Relaxed structures: Rb2RuCl4Br2

In Rb2RuCl4Br2, a fraction x of the Rb atoms was replaced by Cs. Every composition used one cell of 9 atoms with 2 of these sites, and the atoms and the lattice relaxed.

Rb2RuCl4Br2 (I4/mmm), spin-polarized, relaxed in LDA (VASP):
{"group": "I4/mmm", "cell": {"a": 6.913, "c": 9.519}, "sites": [["Br", "4e", 0, 0, 0.2571], ["Cl", "8h", 0.236, 0.236, 0], ["Rb", "4d", 0, 0.5, 0.25], ["Ru", "2a", 0, 0, 0]]}

Rb2RuCl4Br2 (I4/mmm), spin-polarized, relaxed in rMS-RPBEl (VASP):
{"group": "I4/mmm", "cell": {"a": 7.652, "c": 10.951}, "sites": [["Br", "4e", 0, 0, 0.23], ["Cl", "8h", 0.2168, 0.2168, 0], ["Rb", "4d", 0, 0.5, 0.25], ["Ru", "2a", 0, 0, 0]]}

Rb2RuCl4Br2 (I4/mmm), spin-polarized, relaxed in AM05 (SIESTA):
{"group": "I4/mmm", "cell": {"a": 7.254, "c": 9.996}, "sites": [["Br", "4e", 0, 0, 0.2485], ["Cl", "8h", 0.2273, 0.2273, 0], ["Rb", "4d", 0, 0.5, 0.25], ["Ru", "2a", 0, 0, 0]]}

CsRbRuCl4Br2 (I-4m2), spin-polarized, relaxed in LDA (VASP):
{"group": "I-4m2", "cell": {"a": 7.056, "c": 9.514}, "sites": [["Br", "4e", 0, 0, 0.2576], ["Cl", "8g", 0.2315, 0.2315, 0], ["Cs", "2c", 0, 0.5, 0.25], ["Rb", "2d", 0, 0.5, 0.75], ["Ru", "2a", 0, 0, 0]]}

CsRbRuCl4Br2 (I-4m2), spin-polarized, relaxed in r2SCAN (our DFT code):
{"group": "I-4m2", "cell": {"a": 7.351, "c": 10.153}, "sites": [["Br", "4e", 0, 0, 0.2465], ["Cl", "8g", 0.2251, 0.2251, 0], ["Cs", "2c", 0, 0.5, 0.25], ["Rb", "2d", 0, 0.5, 0.75], ["Ru", "2a", 0, 0, 0]]}

CsRbRuCl4Br2 (I-4m2), spin-polarized, relaxed in rMS-RPBEl (VASP):
{"group": "I-4m2", "cell": {"a": 7.805, "c": 11.098}, "sites": [["Br", "4e", 0, 0, 0.2271], ["Cl", "8g", 0.2127, 0.2127, 0], ["Cs", "2c", 0, 0.5, 0.25], ["Rb", "2d", 0, 0.5, 0.75], ["Ru", "2a", 0, 0, 0]]}

CsRbRuCl4Br2 (I-4m2), spin-polarized, relaxed in AM05 (SIESTA):
{"group": "I-4m2", "cell": {"a": 7.38, "c": 10.081}, "sites": [["Br", "4e", 0, 0, 0.2467], ["Cl", "8g", 0.2236, 0.2236, 0], ["Cs", "2c", 0, 0.5, 0.25], ["Rb", "2d", 0, 0.5, 0.75], ["Ru", "2a", 0, 0, 0]]}

Cs2RuCl4Br2 (I4/mmm), spin-polarized, relaxed in LDA (VASP):
{"group": "I4/mmm", "cell": {"a": 7.176, "c": 9.535}, "sites": [["Br", "4e", 0, 0, 0.2574], ["Cl", "8h", 0.2278, 0.2278, 0], ["Cs", "4d", 0, 0.5, 0.25], ["Ru", "2a", 0, 0, 0]]}

Cs2RuCl4Br2 (I4/mmm), spin-polarized, relaxed in AM05 (SIESTA):
{"group": "I4/mmm", "cell": {"a": 7.495, "c": 10.153}, "sites": [["Br", "4e", 0, 0, 0.2451], ["Cl", "8h", 0.2203, 0.2203, 0], ["Cs", "4d", 0, 0.5, 0.25], ["Ru", "2a", 0, 0, 0]]}
